Crystal record: GaAlBSb3 (Cc)

GaAlBSb3 was derived from GaAlBAs3 (Cm; itself made from GaAs by substitution) by replacing As by Sb, then rearranging the B and Ga atoms into a pattern of space group P1.

Our DFT code relaxed the cell in HSE06, with our DFT code's soft PAW datasets, plane waves to 420 eV, Gaussian smearing of 0.02 eV. That geometry also served for r2SCAN+D3(BJ)-ATM+SOC (our DFT code). A copy was also relaxed with r2SCAN (our DFT code).

Computing times, on virtual CPUs of a shared AMD EPYC server
Method | k-points | One run
HSE06 (our DFT code) | 5×5×4 | 1.8 min on 6 CPUs
HSE06 (VASP) | 2×2×2 | not given
r2SCAN (our DFT code) | 5×5×4 | 3 min on 1 CPU
r2SCAN+D3(BJ)-ATM+SOC (our DFT code) | 5×5×4 | 2.6 min on 2 CPUs
LMBJ (VASP) | 5×5×4 | not given
PBE0 (VASP) | 3×3×2 | not given
G0W0@r2SCAN (VASP) | 3×3×2 | not given
evGW0@r2SCAN (VASP) | 2×2×2 | not given
One run is the wall time to compute the 12-atom cell from scratch, at fixed geometry with those k-points, plus any analysis of its bands, orbitals and charges, which differs between methods. Semilocal runs correct the energies, forces and stresses of HSE06 (VASP) for a coarse k-mesh, and a single run's time leaves them out.

data_GaAlBSb3
_symmetry_space_group_name_H-M 'Cc'
_symmetry_Int_Tables_number 9
_cell_length_a 7.142
_cell_length_b 12.462
_cell_length_c 7.081
_cell_angle_alpha 90
_cell_angle_beta 108.92
_cell_angle_gamma 90
loop_
_atom_site_label
_atom_site_fract_x
_atom_site_fract_y
_atom_site_fract_z
B1 0.2484 0.073 0.9967
Ga1 0.2491 0.589 0.4996
Al1 0.2503 0.2463 0.5001
Sb1 0.3637 0.2254 0.8903
Sb2 0.3545 0.0687 0.3465
Sb3 0.4091 0.4191 0.3918

Property | HSE06 | r2SCAN | r2SCAN+D3(BJ)-ATM+SOC
Band gap (eV) | 1.08 | 0.79 | 0.60
Formation energy (eV/atom) | 0.010 | 0.021 | n/a
Volume per atom (Å³) | 24.84 | 25.01 | n/a
Harmonic-mean electron mass (m_e) | n/a | 0.284 | n/a

In HSE06 the gap is indirect; the valence edge is mainly Sb p. The self-consistent evGW0@r2SCAN in the program VASP gives a band gap of 1.11 eV. PBE0 typically makes a semiconductor's gap 0.5 eV too wide. The hybrid PBE0 in the program VASP disagrees on the band gap, giving 1.72 eV.

At 0 K, PBEsol in our DFT code finds no imaginary vibration at the zone centre.